Relaxed structures: Pt7Ge

A uniaxial stress strained Pt7Ge along [110]. Positive strain is tensile. The atoms and the rest of the lattice relaxed, so that the only stress is the imposed one.

Pt7Ge (Fm-3m), relaxed in PBEsol (Quantum ESPRESSO):
{"group": "Fm-3m", "cell": {"a": 7.824}, "sites": [["Ge", "4b", 0, 0, 0.5], ["Pt", "4a", 0, 0, 0], ["Pt", "24d", 0, 0.25, 0.25]]}

Pt7Ge (Fm-3m), -2% uniaxial strain along [110], relaxed in r2SCAN (VASP):
{"group": "Immm", "cell": {"a": 5.461, "b": 5.626, "c": 7.932}, "sites": [["Ge", "2c", 0, 0, 0.5], ["Pt", "2a", 0, 0, 0], ["Pt", "2b", 0, 0.5, 0.5], ["Pt", "2d", 0, 0.5, 0], ["Pt", "8k", 0.25, 0.25, 0.25]]}

Pt7Ge (Fm-3m), -2% uniaxial strain along [110], relaxed in PBEsol (Quantum ESPRESSO):
{"group": "Immm", "cell": {"a": 5.422, "b": 5.574, "c": 7.886}, "sites": [["Ge", "2c", 0, 0, 0.5], ["Pt", "2a", 0, 0, 0], ["Pt", "2b", 0, 0.5, 0.5], ["Pt", "2d", 0, 0.5, 0], ["Pt", "8k", 0.25, 0.25, 0.25]]}

Pt7Ge (Fm-3m), -1% uniaxial strain along [110], relaxed in r2SCAN (VASP):
{"group": "Immm", "cell": {"a": 5.517, "b": 5.598, "c": 7.91}, "sites": [["Ge", "2c", 0, 0, 0.5], ["Pt", "2a", 0, 0, 0], ["Pt", "2b", 0, 0.5, 0.5], ["Pt", "2d", 0, 0.5, 0], ["Pt", "8k", 0.25, 0.25, 0.25]]}

Pt7Ge (Fm-3m), -1% uniaxial strain along [110], relaxed in PBEsol (Quantum ESPRESSO):
{"group": "Immm", "cell": {"a": 5.477, "b": 5.552, "c": 7.857}, "sites": [["Ge", "2c", 0, 0, 0.5], ["Pt", "2a", 0, 0, 0], ["Pt", "2b", 0, 0.5, 0.5], ["Pt", "2d", 0, 0.5, 0], ["Pt", "8k", 0.25, 0.25, 0.25]]}

Pt7Ge (Fm-3m), +1% uniaxial strain along [110], relaxed in r2SCAN (VASP):
{"group": "Immm", "cell": {"a": 5.552, "b": 5.629, "c": 7.845}, "sites": [["Ge", "2c", 0, 0, 0.5], ["Pt", "2a", 0, 0, 0], ["Pt", "2b", 0, 0.5, 0.5], ["Pt", "2d", 0, 0.5, 0], ["Pt", "8k", 0.25, 0.25, 0.25]]}

Pt7Ge (Fm-3m), +1% uniaxial strain along [110], relaxed in PBEsol (Quantum ESPRESSO):
{"group": "Immm", "cell": {"a": 5.516, "b": 5.588, "c": 7.785}, "sites": [["Ge", "2c", 0, 0, 0.5], ["Pt", "2a", 0, 0, 0], ["Pt", "2b", 0, 0.5, 0.5], ["Pt", "2d", 0, 0.5, 0], ["Pt", "8k", 0.25, 0.25, 0.25]]}

Pt7Ge (Fm-3m), +2% uniaxial strain along [110], relaxed in r2SCAN (VASP):
{"group": "Immm", "cell": {"a": 5.534, "b": 5.684, "c": 7.802}, "sites": [["Ge", "2c", 0, 0, 0.5], ["Pt", "2a", 0, 0, 0], ["Pt", "2b", 0, 0.5, 0.5], ["Pt", "2d", 0, 0.5, 0], ["Pt", "8k", 0.25, 0.25, 0.25]]}

Pt7Ge (Fm-3m), +2% uniaxial strain along [110], relaxed in PBEsol (Quantum ESPRESSO):
{"group": "Immm", "cell": {"a": 5.5, "b": 5.643, "c": 7.742}, "sites": [["Ge", "2c", 0, 0, 0.5], ["Pt", "2a", 0, 0, 0], ["Pt", "2b", 0, 0.5, 0.5], ["Pt", "2d", 0, 0.5, 0], ["Pt", "8k", 0.25, 0.25, 0.25]]}

Pt7Ge (Fm-3m), +2% uniaxial strain along [110], other dimensions held, relaxed in r2SCAN (VASP):
{"group": "Immm", "cell": {"a": 5.573, "b": 5.684, "c": 7.881}, "sites": [["Ge", "2c", 0, 0, 0.5], ["Pt", "2a", 0, 0, 0], ["Pt", "2b", 0, 0.5, 0.5], ["Pt", "2d", 0, 0.5, 0], ["Pt", "8k", 0.25, 0.25, 0.25]]}

Pt7Ge (Fm-3m), +2% uniaxial strain along [110], other dimensions held, relaxed in PBEsol (Quantum ESPRESSO):
{"group": "Immm", "cell": {"a": 5.533, "b": 5.643, "c": 7.824}, "sites": [["Ge", "2c", 0, 0, 0.5], ["Pt", "2a", 0, 0, 0], ["Pt", "2b", 0, 0.5, 0.5], ["Pt", "2d", 0, 0.5, 0], ["Pt", "8k", 0.25, 0.25, 0.25]]}
